Relaxed structures: NbAu2

Films of NbAu2 with (10-10) faces were cut to different thicknesses. Each has the bulk's composition, and bare surfaces. The in-plane lattice was held at the bulk's, and all atoms relaxed.

The (10-10) surface of NbAu2 (P6/mmm), 4.0 Å film, relaxed in r2SCAN:
3
Lattice="2.7431 0 0 0 4.6622 0 0 0 15.6676" pbc="T T F"
Au 1.372 0 6.436
Nb 0 2.331 7.834
Au 1.372 0 9.232

The (10-10) surface of NbAu2 (P6/mmm), 4.0 Å film, relaxed in PBEsol:
3
Lattice="2.7314 0 0 0 4.6204 0 0 0 15.6676" pbc="T T F"
Au 1.366 0 6.452
Nb 0 2.31 7.834
Au 1.366 0 9.215

The (10-10) surface of NbAu2 (P6/mmm), 8.0 Å film, relaxed in r2SCAN:
6
Lattice="2.7431 0 0 0 4.6622 0 0 0 19.6689" pbc="T T F"
Au 1.372 0 6.415
Nb 0 2.331 7.852
Au 1.372 0 9.141
Au 1.372 2.331 10.528
Nb 0 0 11.817
Au 1.372 2.331 13.254

The (10-10) surface of NbAu2 (P6/mmm), 8.0 Å film, relaxed in PBEsol:
6
Lattice="2.7314 0 0 0 4.6204 0 0 0 19.6689" pbc="T T F"
Au 1.366 0 6.452
Nb 0 2.31 7.868
Au 1.366 0 9.149
Au 1.366 2.31 10.519
Nb 0 0 11.8
Au 1.366 2.31 13.216

The (10-10) surface of NbAu2 (P6/mmm), 12.0 Å film, relaxed in r2SCAN:
9
Lattice="2.7431 0 0 0 4.6622 0 0 0 23.6703" pbc="T T F"
Au 1.372 0 6.414
Nb 0 2.331 7.823
Au 1.372 0 9.14
Au 1.372 2.331 10.489
Nb 0 0 11.835
Au 1.372 2.331 13.181
Au 1.372 0 14.53
Nb 0 2.331 15.848
Au 1.372 0 17.256

The (10-10) surface of NbAu2 (P6/mmm), 12.0 Å film, relaxed in PBEsol:
9
Lattice="2.7314 0 0 0 4.6204 0 0 0 23.6703" pbc="T T F"
Au 1.366 0 6.47
Nb 0 2.31 7.858
Au 1.366 0 9.167
Au 1.366 2.31 10.502
Nb 0 0 11.835
Au 1.366 2.31 13.168
Au 1.366 0 14.504
Nb 0 2.31 15.812
Au 1.366 0 17.2

The (10-10) surface of NbAu2 (P6/mmm), 16.0 Å film, relaxed in r2SCAN:
12
Lattice="2.7431 0 0 0 4.6622 0 0 0 27.6716" pbc="T T F"
Au 1.372 0 6.398
Nb 0 2.331 7.814
Au 1.372 0 9.122
Au 1.372 2.331 10.479
Nb 0 0 11.818
Au 1.372 2.331 13.17
Au 1.372 0 14.502
Nb 0 2.331 15.854
Au 1.372 0 17.193
Au 1.372 2.331 18.55
Nb 0 0 19.858
Au 1.372 2.331 21.274

The (10-10) surface of NbAu2 (P6/mmm), 16.0 Å film, relaxed in PBEsol:
12
Lattice="2.7314 0 0 0 4.6204 0 0 0 27.6716" pbc="T T F"
Au 1.366 0 6.471
Nb 0 2.31 7.87
Au 1.366 0 9.166
Au 1.366 2.31 10.51
Nb 0 0 11.836
Au 1.366 2.31 13.176
Au 1.366 0 14.496
Nb 0 2.31 15.835
Au 1.366 0 17.161
Au 1.366 2.31 18.505
Nb 0 0 19.801
Au 1.366 2.31 21.2
